Crystal record: K2TiBr4I2 (C2/m)

This crystal was built from Rb2TiBr4I2 (C2/m) by replacing Rb by K.

We optimised the atoms and lattice with plane-wave r2SCAN in VASP, keeping the symmetry. For comparison we relaxed it with the hybrid HSE06 (VASP) and PBEsol (GPAW).

Computing times, on virtual CPUs of a shared Intel Xeon server
Method | k-points | One run
r2SCAN (VASP) | 4×4×4 | not given
r2SCAN (GPAW) | 4×4×4 | 5.9 min on 8 CPUs
PBEsol (GPAW) | 4×4×4 | 2.9 min on 2 CPUs
SCAN (VASP) | 4×4×4 | not given
HSE06 (VASP) | 2×2×2 | not given
M08-HX (VASP) | 3×3×3 | not given
One run is the wall time to compute the 9-atom cell from scratch, at fixed geometry with those k-points, plus any analysis of its bands, orbitals and charges, which differs between methods. Semilocal runs correct the energies, forces and stresses of HSE06 (VASP) for a coarse k-mesh, and a single run's time leaves them out.

Spin-orbit coupling is left out of the properties listed below, though the crystal holds I. The formation energy's elemental references include the Br2 molecule and the I2 molecule. The HSE06 k-mesh is coarse, which can put its gap about 0.05 eV off.

data_K2TiBr4I2
_symmetry_space_group_name_H-M 'C2/m'
_symmetry_Int_Tables_number 12
_cell_length_a 13.247
_cell_length_b 7.461
_cell_length_c 7.649
_cell_angle_alpha 90
_cell_angle_beta 123.77
_cell_angle_gamma 90
loop_
_atom_site_label
_atom_site_fract_x
_atom_site_fract_y
_atom_site_fract_z
Ti1 0 0 0
Br1 0.4653 0.2626 0.194
K1 0.7484 0 0.212
I1 0.247 0 0.3166

Band gap (eV): r2SCAN gives 1.56, HSE06 gives 2.44, PBEsol gives 1.22
Formation energy (eV/atom): r2SCAN gives −1.661, HSE06 gives −1.529, PBEsol gives −1.505
Volume per atom (Å³): r2SCAN gives 34.91, HSE06 gives 36.30, PBEsol gives 33.09
Highest TO phonon at Γ (cm⁻¹): PBEsol gives 257

In r2SCAN the gap is nearly direct; the valence edge is mainly I p and Br p; the conduction edge is mainly Ti d. M08-HX typically makes a semiconductor's gap 2.1 eV too wide. The hybrid M08-HX in the program VASP disagrees on the band gap, giving 5.11 eV. Local-orbital LDA in the program SIESTA disagrees on the volume per atom, giving 29.59 Å³.

At 0 K, PBEsol finds no imaginary vibration at the zone centre, though the machine-learned potential PET-OMat-S finds it unstable, with imaginary vibration at the zone centre (down to 30i cm⁻¹).